Relaxed structures: CaLaAsTe

In CaLaAsTe, every As atom was replaced by P, Sb or Bi. Each began in the structure of CaLaAsTe, and the atoms and the lattice relaxed within its symmetry.

CaLaAsTe (R3m), relaxed in PBEsol (VASP):
{"group": "R3m", "cell": {"a": 4.392, "c": 21.527}, "sites": [["As", "3a", 0, 0, 0.2564], ["Ca", "3a", 0, 0, 0.0002], ["La", "3a", 0, 0, 0.5176], ["Te", "3a", 0, 0, 0.7556]]}

CaLaAsTe (R3m), relaxed in LDA (GPAW):
{"group": "R3m", "cell": {"a": 4.351, "c": 21.273}, "sites": [["As", "3a", 0, 0, 0.7431], ["Ca", "3a", 0, 0, 0.9996], ["La", "3a", 0, 0, 0.4826], ["Te", "3a", 0, 0, 0.245]]}

CaLaPTe (R3m), relaxed in LDA (GPAW):
{"group": "R3m", "cell": {"a": 4.29, "c": 21.153}, "sites": [["Ca", "3a", 0, 0, 0.0011], ["La", "3a", 0, 0, 0.4805], ["P", "3a", 0, 0, 0.7437], ["Te", "3a", 0, 0, 0.2451]]}

CaLaSbTe (R3m), relaxed in PBEsol (VASP):
{"group": "R3m", "cell": {"a": 4.549, "c": 21.948}, "sites": [["Ca", "3a", 0, 0, 0.0044], ["La", "3a", 0, 0, 0.5117], ["Sb", "3a", 0, 0, 0.2577], ["Te", "3a", 0, 0, 0.7559]]}

CaLaSbTe (R3m), relaxed in LDA (GPAW):
{"group": "R3m", "cell": {"a": 4.503, "c": 21.677}, "sites": [["Ca", "3a", 0, 0, 0.0046], ["La", "3a", 0, 0, 0.5116], ["Sb", "3a", 0, 0, 0.2582], ["Te", "3a", 0, 0, 0.7554]]}

CaLaBiTe (R3m), relaxed in PBEsol (VASP):
{"group": "R3m", "cell": {"a": 4.592, "c": 22.07}, "sites": [["Bi", "3a", 0, 0, 0.742], ["Ca", "3a", 0, 0, 0.9942], ["La", "3a", 0, 0, 0.49], ["Te", "3a", 0, 0, 0.244]]}

CaLaBiTe (R3m), relaxed in LDA (GPAW):
{"group": "R3m", "cell": {"a": 4.547, "c": 21.798}, "sites": [["Bi", "3a", 0, 0, 0.2585], ["Ca", "3a", 0, 0, 0.0059], ["La", "3a", 0, 0, 0.5098], ["Te", "3a", 0, 0, 0.7555]]}

CaLaPTe (R3m), held on the lattice of CaLaAsTe, relaxed in r2SCAN (VASP):
{"group": "R3m", "cell": {"a": 4.448, "c": 21.885}, "sites": [["Ca", "3a", 0, 0, 0.9986], ["La", "3a", 0, 0, 0.5201], ["P", "3a", 0, 0, 0.2551], ["Te", "3a", 0, 0, 0.7559]]}

CaLaPTe (R3m), held on the lattice of CaLaAsTe, relaxed in PBEsol (VASP):
{"group": "R3m", "cell": {"a": 4.392, "c": 21.527}, "sites": [["Ca", "3a", 0, 0, 0.0014], ["La", "3a", 0, 0, 0.48], ["P", "3a", 0, 0, 0.7449], ["Te", "3a", 0, 0, 0.244]]}

CaLaPTe (R3m), held on the lattice of CaLaAsTe, relaxed in LDA (GPAW):
{"group": "R3m", "cell": {"a": 4.351, "c": 21.275}, "sites": [["Ca", "3a", 0, 0, 0.0011], ["La", "3a", 0, 0, 0.4802], ["P", "3a", 0, 0, 0.7444], ["Te", "3a", 0, 0, 0.2446]]}
